Be2SnGeSb4 (I-4)

This crystal was modelled from Be2SnGeAs4 (I-4) by replacing As by Sb.

Method
Structure relaxed by r2SCAN in the program VASP. Also run on that structure: the hybrid HSE06 (VASP). Relaxed separately: PBEsol (VASP) and the machine-learned potential MACE-MPA-0.

Computing times, on virtual CPUs of a shared Intel Xeon server
Method | k-points | One run
r2SCAN (VASP) | 9×9×9 | not given
PBEsol (VASP) | 9×9×9 | not given
TASK (GPAW) | 9×9×9 | 6.8 min on 8 CPUs
r2SCANh (VASP) | 5×5×5 | not given
HSE06 (VASP) | 8×8×8 | not given
MACE-MPA-0 | n/a | under 1 s on 1 CPU
One run is the wall time to compute the 8-atom cell from scratch, at fixed geometry with those k-points, plus any analysis of its bands, orbitals and charges, which differs between methods. HSE06 (VASP) takes its exact exchange from every second k-point along each axis.

Spin-orbit coupling is left out of the properties listed below, though the crystal holds Sb.

Properties
Band gap (eV): r2SCAN gives 0.24, HSE06 gives 0.56, PBEsol gives 0.00
Formation energy (eV/atom): r2SCAN gives −0.003, PBEsol gives 0.063, MACE-MPA-0 gives 0.044
Volume per atom (Å³): r2SCAN gives 26.87, PBEsol gives 26.35, MACE-MPA-0 gives 27.24
Bulk modulus (GPa): MACE-MPA-0 gives 59

Stability
At 0 K, MACE-MPA-0 finds no imaginary vibration in a supercell of 64 atoms.

Structure
data_Be2SnGeSb4
_symmetry_space_group_name_H-M 'I-4'
_symmetry_Int_Tables_number 82
_cell_length_a 5.982
_cell_length_b 5.982
_cell_length_c 12.018
_cell_angle_alpha 90
_cell_angle_beta 90
_cell_angle_gamma 90
loop_
_atom_site_label
_atom_site_fract_x
_atom_site_fract_y
_atom_site_fract_z
Be1 0 0 0
Be2 0.5 0 0.25
Ge1 0 0.5 0.25
Sb1 0.2902 0.262 0.3709
Sn1 0 0 0.5

Be has 4 Sb at 2.45 to 2.48 Å; Sn has 4 Sb at 2.81 Å; Ge has 4 Sb at 2.67 Å.